Relaxed structures: Sr2PtAgN

In Sr2PtAgN, every Pt atom was replaced by Ru, Pd or Sn. Each began in the structure of Sr2PtAgN, and the atoms and the lattice relaxed within its symmetry.

Sr2PtAgN (P4/mmm), relaxed in PBEsol (our DFT code):
{"group": "P4/mmm", "cell": {"a": 5.35, "c": 3.823}, "sites": [["Ag", "1c", 0.5, 0.5, 0], ["N", "1b", 0, 0, 0.5], ["Pt", "1a", 0, 0, 0], ["Sr", "2e", 0, 0.5, 0.5]]}

Sr2PtAgN (P4/mmm), relaxed in LDA (GPAW):
{"group": "P4/mmm", "cell": {"a": 5.296, "c": 3.773}, "sites": [["Ag", "1c", 0.5, 0.5, 0], ["N", "1b", 0, 0, 0.5], ["Pt", "1a", 0, 0, 0], ["Sr", "2e", 0, 0.5, 0.5]]}

Sr2PtAgN (P4/mmm), relaxed in r2SCAN+SOC (our DFT code):
{"group": "P4/mmm", "cell": {"a": 5.415, "c": 3.846}, "sites": [["Ag", "1c", 0.5, 0.5, 0], ["N", "1b", 0, 0, 0.5], ["Pt", "1a", 0, 0, 0], ["Sr", "2e", 0, 0.5, 0.5]]}

Sr2PtAgN (P4/mmm), relaxed in mBEEF (VASP):
{"group": "P4/mmm", "cell": {"a": 5.478, "c": 3.818}, "sites": [["Ag", "1c", 0.5, 0.5, 0], ["N", "1b", 0, 0, 0.5], ["Pt", "1a", 0, 0, 0], ["Sr", "2e", 0, 0.5, 0.5]]}

Sr2PtAgN (P4/mmm), relaxed in HSE06 (our DFT code):
{"group": "P4/mmm", "cell": {"a": 5.431, "c": 3.849}, "sites": [["Ag", "1c", 0.5, 0.5, 0], ["N", "1b", 0, 0, 0.5], ["Pt", "1a", 0, 0, 0], ["Sr", "2e", 0, 0.5, 0.5]]}

Sr2PtAgN (P4/mmm), relaxed in HSE03 (our DFT code):
{"group": "P4/mmm", "cell": {"a": 5.436, "c": 3.85}, "sites": [["Ag", "1c", 0.5, 0.5, 0], ["N", "1b", 0, 0, 0.5], ["Pt", "1a", 0, 0, 0], ["Sr", "2e", 0, 0.5, 0.5]]}

Sr2RuAgN (P4/mmm), relaxed in PBEsol (our DFT code):
{"group": "P4/mmm", "cell": {"a": 5.352, "c": 3.767}, "sites": [["Ag", "1c", 0.5, 0.5, 0], ["N", "1b", 0, 0, 0.5], ["Ru", "1a", 0, 0, 0], ["Sr", "2e", 0, 0.5, 0.5]]}

Sr2RuAgN (P4/mmm), relaxed in LDA (GPAW):
{"group": "P4/mmm", "cell": {"a": 5.29, "c": 3.728}, "sites": [["Ag", "1c", 0.5, 0.5, 0], ["N", "1b", 0, 0, 0.5], ["Ru", "1a", 0, 0, 0], ["Sr", "2e", 0, 0.5, 0.5]]}

Sr2RuAgN (P4/mmm), relaxed in r2SCAN+SOC (our DFT code):
{"group": "P4/mmm", "cell": {"a": 5.427, "c": 3.787}, "sites": [["Ag", "1c", 0.5, 0.5, 0], ["N", "1b", 0, 0, 0.5], ["Ru", "1a", 0, 0, 0], ["Sr", "2e", 0, 0.5, 0.5]]}

Sr2RuAgN (P4/mmm), relaxed in mBEEF (VASP):
{"group": "P4/mmm", "cell": {"a": 5.489, "c": 3.772}, "sites": [["Ag", "1c", 0.5, 0.5, 0], ["N", "1b", 0, 0, 0.5], ["Ru", "1a", 0, 0, 0], ["Sr", "2e", 0, 0.5, 0.5]]}

Sr2RuAgN (P4/mmm), relaxed in HSE06 (our DFT code):
{"group": "P4/mmm", "cell": {"a": 5.474, "c": 3.758}, "sites": [["Ag", "1c", 0.5, 0.5, 0], ["N", "1b", 0, 0, 0.5], ["Ru", "1a", 0, 0, 0], ["Sr", "2e", 0, 0.5, 0.5]]}

Sr2RuAgN (P4/mmm), relaxed in HSE03 (our DFT code):
{"group": "P4/mmm", "cell": {"a": 5.475, "c": 3.76}, "sites": [["Ag", "1c", 0.5, 0.5, 0], ["N", "1b", 0, 0, 0.5], ["Ru", "1a", 0, 0, 0], ["Sr", "2e", 0, 0.5, 0.5]]}

Sr2PdAgN (P4/mmm), relaxed in PBEsol (our DFT code):
{"group": "P4/mmm", "cell": {"a": 5.279, "c": 3.908}, "sites": [["Ag", "1c", 0.5, 0.5, 0], ["N", "1b", 0, 0, 0.5], ["Pd", "1a", 0, 0, 0], ["Sr", "2e", 0, 0.5, 0.5]]}

Sr2PdAgN (P4/mmm), relaxed in LDA (GPAW):
{"group": "P4/mmm", "cell": {"a": 5.226, "c": 3.854}, "sites": [["Ag", "1c", 0.5, 0.5, 0], ["N", "1b", 0, 0, 0.5], ["Pd", "1a", 0, 0, 0], ["Sr", "2e", 0, 0.5, 0.5]]}

Sr2PdAgN (P4/mmm), relaxed in r2SCAN+SOC (our DFT code):
{"group": "P4/mmm", "cell": {"a": 5.316, "c": 3.977}, "sites": [["Ag", "1c", 0.5, 0.5, 0], ["N", "1b", 0, 0, 0.5], ["Pd", "1a", 0, 0, 0], ["Sr", "2e", 0, 0.5, 0.5]]}

Sr2PdAgN (P4/mmm), relaxed in mBEEF (VASP):
{"group": "P4/mmm", "cell": {"a": 5.387, "c": 3.953}, "sites": [["Ag", "1c", 0.5, 0.5, 0], ["N", "1b", 0, 0, 0.5], ["Pd", "1a", 0, 0, 0], ["Sr", "2e", 0, 0.5, 0.5]]}

Sr2PdAgN (P4/mmm), relaxed in HSE06 (our DFT code):
{"group": "P4/mmm", "cell": {"a": 5.312, "c": 4.014}, "sites": [["Ag", "1c", 0.5, 0.5, 0], ["N", "1b", 0, 0, 0.5], ["Pd", "1a", 0, 0, 0], ["Sr", "2e", 0, 0.5, 0.5]]}

Sr2PdAgN (P4/mmm), relaxed in HSE03 (our DFT code):
{"group": "P4/mmm", "cell": {"a": 5.322, "c": 4.004}, "sites": [["Ag", "1c", 0.5, 0.5, 0], ["N", "1b", 0, 0, 0.5], ["Pd", "1a", 0, 0, 0], ["Sr", "2e", 0, 0.5, 0.5]]}

Sr2SnAgN (P4/mmm), unstable to distortion according to a learned potential, relaxed in PBEsol (our DFT code):
{"group": "P4/mmm", "cell": {"a": 5.171, "c": 4.488}, "sites": [["Ag", "1c", 0.5, 0.5, 0], ["N", "1b", 0, 0, 0.5], ["Sn", "1a", 0, 0, 0], ["Sr", "2e", 0, 0.5, 0.5]]}

Sr2SnAgN (P4/mmm), unstable to distortion according to a learned potential, relaxed in LDA (GPAW):
{"group": "P4/mmm", "cell": {"a": 5.115, "c": 4.425}, "sites": [["Ag", "1c", 0.5, 0.5, 0], ["N", "1b", 0, 0, 0.5], ["Sn", "1a", 0, 0, 0], ["Sr", "2e", 0, 0.5, 0.5]]}

Sr2SnAgN (P4/mmm), unstable to distortion according to a learned potential, relaxed in r2SCAN+SOC (our DFT code):
{"group": "P4/mmm", "cell": {"a": 5.25, "c": 4.5}, "sites": [["Ag", "1c", 0.5, 0.5, 0], ["N", "1b", 0, 0, 0.5], ["Sn", "1a", 0, 0, 0], ["Sr", "2e", 0, 0.5, 0.5]]}

Sr2SnAgN (P4/mmm), unstable to distortion according to a learned potential, relaxed in mBEEF (VASP):
{"group": "P4/mmm", "cell": {"a": 5.288, "c": 4.519}, "sites": [["Ag", "1c", 0.5, 0.5, 0], ["N", "1b", 0, 0, 0.5], ["Sn", "1a", 0, 0, 0], ["Sr", "2e", 0, 0.5, 0.5]]}

Sr2SnAgN (P4/mmm), unstable to distortion according to a learned potential, relaxed in HSE06 (our DFT code):
{"group": "P4/mmm", "cell": {"a": 5.238, "c": 4.523}, "sites": [["Ag", "1c", 0.5, 0.5, 0], ["N", "1b", 0, 0, 0.5], ["Sn", "1a", 0, 0, 0], ["Sr", "2e", 0, 0.5, 0.5]]}

Sr2SnAgN (P4/mmm), unstable to distortion according to a learned potential, relaxed in HSE03 (our DFT code):
{"group": "P4/mmm", "cell": {"a": 5.242, "c": 4.526}, "sites": [["Ag", "1c", 0.5, 0.5, 0], ["N", "1b", 0, 0, 0.5], ["Sn", "1a", 0, 0, 0], ["Sr", "2e", 0, 0.5, 0.5]]}
